Crystal record: SnCdGe2As4 (P1)

This crystal was built from MgCdGe2As4 (I-4) by rearranging the Mg and Cd atoms into a pattern of space group P1, then replacing Mg by Sn.

r2SCAN: meta-GGA DFT, gave the structure
HSE06: hybrid DFT, at the r2SCAN geometry

Computing times, on virtual CPUs of a shared AMD EPYC server
Method | k-points | One run
r2SCAN | 5×5×5 | 2.5 min on 16 CPUs
HSE06 | 5×5×5 | 5.3 min on 16 CPUs
One run is the wall time to compute the 24-atom cell from scratch, at fixed geometry with those k-points, plus any analysis of its bands, orbitals and charges, which differs between methods.

The cell's proportions changed by 32% as it relaxed. HSE06 tends to make a metal's bands too wide and its moments too large, so a GGA is often nearer to measurement. The density of states is a broadened average over interpolated bands, and can be 20% or more from the value at the Fermi level itself.

The crystal is triclinic (P1). Its primitive cell in extended XYZ format, in Å:
24
Lattice="-2.708 -3.5888 -6.405 -2.696 -2.6534 5.8975 -10.7444 6.1763 0.4841" pbc="T T T"
Sn -2.714 -2.623 5.777
Sn -5.363 0.086 0.043
Sn -11.034 2.82 -2.825
Cd -10.992 -0.129 -0.105
Cd -5.255 -3.253 -3.177
Cd -8.107 0.067 3.115
Ge -3.145 -3.023 -0.144
Ge -8.042 -3.059 -0.074
Ge -8.245 3.022 0.037
Ge -5.538 -2.781 2.884
Ge -8.194 -0.276 -3.18
Ge -10.94 3.095 3.186
As -12.19 1.734 1.533
As -3.71 -1.771 -4.744
As -6.743 1.753 1.573
As -14.333 1.207 -1.565
As -6.298 -1.088 4.649
As -9.263 1.321 -1.521
As -3.882 -1.39 1.664
As -9.339 -1.581 1.424
As -12.037 0.886 -4.572
As -1.477 -1.662 -1.563
As -6.737 -1.618 -1.631
As -9.454 1.767 4.603

At 0 K, the machine-learned potential PET-OMat-S finds no imaginary vibration at the zone centre.

Formation energy (eV/atom): r2SCAN gives −0.014
Volume per atom (Å³): r2SCAN gives 25.59
Density of states within 0.4 eV of E_F (states/eV per atom): r2SCAN gives 0.19, HSE06 gives 0.15

It has no band gap in r2SCAN. It has none in HSE06 either.